Relaxed structures: Ga2Al2PAs3

In Ga2Al2PAs3, every Ga atom was replaced by B or In. Each began in the structure of Ga2Al2PAs3, and the atoms and the lattice relaxed within its symmetry.

Ga2Al2PAs3 (Cm), relaxed in r2SCAN:
{"group": "Cm", "cell": {"a": 14.749, "b": 3.964, "c": 6.864, "beta": 117.73}, "sites": [["Al", "2a", 0.2468, 0.5, 0.0742], ["Al", "2a", 0.2494, 0, 0.5889], ["As", "2a", 0.1882, 0.5, 0.3554], ["As", "2a", 0.4358, 0.5, 0.2693], ["As", "2a", 0.4386, 0, 0.7715], ["Ga", "2a", 0.001, 0.5, 0.1684], ["Ga", "2a", 0.0045, 0, 0.6703], ["P", "2a", 0.1878, 0, 0.8541]]}

Ga2Al2PAs3 (Cm), relaxed in PBEsol:
{"group": "Cm", "cell": {"a": 14.723, "b": 3.96, "c": 6.855, "beta": 117.74}, "sites": [["Al", "2a", 0.2465, 0.5, 0.0736], ["Al", "2a", 0.2495, 0, 0.5893], ["As", "2a", 0.1881, 0.5, 0.3554], ["As", "2a", 0.4358, 0.5, 0.2693], ["As", "2a", 0.4389, 0, 0.7717], ["Ga", "2a", 0.0009, 0.5, 0.1685], ["Ga", "2a", 0.0046, 0, 0.6702], ["P", "2a", 0.1876, 0, 0.854]]}

Ga2Al2PAs3 (Cm), relaxed in r2SCAN+D3(BJ):
{"group": "Cm", "cell": {"a": 14.682, "b": 3.946, "c": 6.832, "beta": 117.72}, "sites": [["Al", "2a", 0.2468, 0.5, 0.0741], ["Al", "2a", 0.2495, 0, 0.5889], ["As", "2a", 0.1882, 0.5, 0.3553], ["As", "2a", 0.4357, 0.5, 0.2693], ["As", "2a", 0.4385, 0, 0.7714], ["Ga", "2a", 0.001, 0.5, 0.1685], ["Ga", "2a", 0.0046, 0, 0.6703], ["P", "2a", 0.1878, 0, 0.8541]]}

B2Al2PAs3 (Cm), relaxed in PBEsol:
{"group": "Cm", "cell": {"a": 13.825, "b": 3.62, "c": 6.266, "beta": 116.94}, "sites": [["Al", "2a", 0.2477, 0.5, 0.0896], ["Al", "2a", 0.2509, 0, 0.576], ["As", "2a", 0.0478, 0.5, 0.8815], ["As", "2a", 0.0502, 0, 0.3825], ["As", "2a", 0.3291, 0, 0.9958], ["B", "2a", 0.4933, 0.5, 0.6594], ["B", "2a", 0.4969, 0, 0.1638], ["P", "2a", 0.3322, 0.5, 0.4993]]}

B2Al2PAs3 (Cm), relaxed in r2SCAN+D3(BJ):
{"group": "Cm", "cell": {"a": 13.794, "b": 3.623, "c": 6.272, "beta": 117.03}, "sites": [["Al", "2a", 0.2487, 0.5, 0.0745], ["Al", "2a", 0.2517, 0, 0.5928], ["As", "2a", 0.1716, 0.5, 0.3382], ["As", "2a", 0.4491, 0.5, 0.2816], ["As", "2a", 0.4514, 0, 0.7853], ["B", "2a", 0.0032, 0.5, 0.1701], ["B", "2a", 0.0071, 0, 0.6735], ["P", "2a", 0.1691, 0, 0.836]]}

In2Al2PAs3 (Cm), relaxed in r2SCAN:
{"group": "Cm", "cell": {"a": 15.347, "b": 4.113, "c": 7.121, "beta": 117.64}, "sites": [["Al", "2a", 0.2473, 0.5, 0.0746], ["Al", "2a", 0.2493, 0, 0.5888], ["As", "2a", 0.1953, 0.5, 0.3626], ["As", "2a", 0.4275, 0.5, 0.2613], ["As", "2a", 0.4301, 0, 0.7628], ["In", "2a", 0.0021, 0.5, 0.1696], ["In", "2a", 0.0052, 0, 0.671], ["P", "2a", 0.1951, 0, 0.8613]]}

In2Al2PAs3 (Cm), relaxed in PBEsol:
{"group": "Cm", "cell": {"a": 15.295, "b": 4.104, "c": 7.105, "beta": 117.67}, "sites": [["Al", "2a", 0.2467, 0.5, 0.0736], ["Al", "2a", 0.249, 0, 0.5889], ["As", "2a", 0.1955, 0.5, 0.3627], ["As", "2a", 0.4277, 0.5, 0.2614], ["As", "2a", 0.4304, 0, 0.7631], ["In", "2a", 0.0022, 0.5, 0.1698], ["In", "2a", 0.0054, 0, 0.6711], ["P", "2a", 0.195, 0, 0.8613]]}

In2Al2PAs3 (Cm), held on the lattice of Ga2Al2PAs3, relaxed in r2SCAN:
{"group": "Cm", "cell": {"a": 14.749, "b": 3.964, "c": 6.864, "beta": 117.73}, "sites": [["Al", "2a", 0.2454, 0.5, 0.0725], ["Al", "2a", 0.2484, 0, 0.5882], ["As", "2a", 0.1969, 0.5, 0.364], ["As", "2a", 0.4261, 0.5, 0.2598], ["As", "2a", 0.4294, 0, 0.762], ["In", "2a", 0.0034, 0.5, 0.1714], ["In", "2a", 0.0064, 0, 0.6715], ["P", "2a", 0.196, 0, 0.8625]]}

In2Al2PAs3 (Cm), held on the lattice of Ga2Al2PAs3, relaxed in PBEsol:
{"group": "Cm", "cell": {"a": 14.723, "b": 3.96, "c": 6.855, "beta": 117.74}, "sites": [["Al", "2a", 0.2447, 0.5, 0.0715], ["Al", "2a", 0.2482, 0, 0.5885], ["As", "2a", 0.1972, 0.5, 0.3644], ["As", "2a", 0.426, 0.5, 0.2595], ["As", "2a", 0.4298, 0, 0.7624], ["In", "2a", 0.0037, 0.5, 0.1719], ["In", "2a", 0.0065, 0, 0.6713], ["P", "2a", 0.1959, 0, 0.8626]]}
